Hexagonal MgMo4AlC2 from first principles

This crystal was built from MgV4AlC2 (P-6m2) by replacing V by Mo.

The geometry is from r2SCAN (500 eV cutoff) under symmetry constraints. Values from the hybrid HSE06 and PBEsol follow a separate relaxation.

Computing times, on virtual CPUs of a shared AMD EPYC server
Method | k-points | One run
r2SCAN | 16×16×3 | 68 s on 1 CPU
PBEsol | 16×16×3 | 43 s on 1 CPU
r2SCAN+SOC | 16×16×3 | 2.6 min on 1 CPU
HSE06 | 13×13×3 | 54 s on 6 CPUs
One run is the wall time to compute the 8-atom cell from scratch, at fixed geometry with those k-points, plus any analysis of its bands, orbitals and charges, which differs between methods.

The formation energy's elemental references include diamond-cubic C. The resistivity is only the part that phonons cause in a perfect, ordered crystal, by the Boltzmann equation with harmonic phonons and no thermal expansion. In tests, half of 74 compounds measured 1.1 to 2 times r2SCAN's value, or 1.2 to 2.1 times PBEsol's, in part from their defects. A quarter measured more, carbides often several times as much, and a few about a third less than was computed. The mean over directions is the inverse of the mean conductivity, and is near a polycrystal's value. HSE06 tends to make a metal's bands too wide and its moments too large, so a GGA is often nearer to measurement.

data_MgMo4AlC2
_symmetry_space_group_name_H-M 'P-6m2'
_symmetry_Int_Tables_number 187
_cell_length_a 3.037
_cell_length_b 3.037
_cell_length_c 13.794
_cell_angle_alpha 90
_cell_angle_beta 90
_cell_angle_gamma 120
loop_
_atom_site_label
_atom_site_fract_x
_atom_site_fract_y
_atom_site_fract_z
C1 0.3333 0.6667 0.258
Mg1 0.6667 0.3333 0
Al1 0 0 0.5
Mo1 0.6667 0.3333 0.3447
Mo2 0 0 0.175

At 0 K, r2SCAN finds no imaginary vibration in a supercell of 400 atoms.

Formation energy (eV/atom): r2SCAN gives −0.106, HSE06 gives −0.089, PBEsol gives −0.124
Volume per atom (Å³): r2SCAN gives 13.78, HSE06 gives 13.58, PBEsol gives 13.57
Resistivity from phonons at 300 K (mean over directions), in μΩ cm: r2SCAN gives 19.7, PBEsol gives 18.6
Bulk modulus (GPa): PBEsol gives 172

It has no band gap in r2SCAN, and the states at the Fermi level are mainly Mo d. It has none in HSE06 either.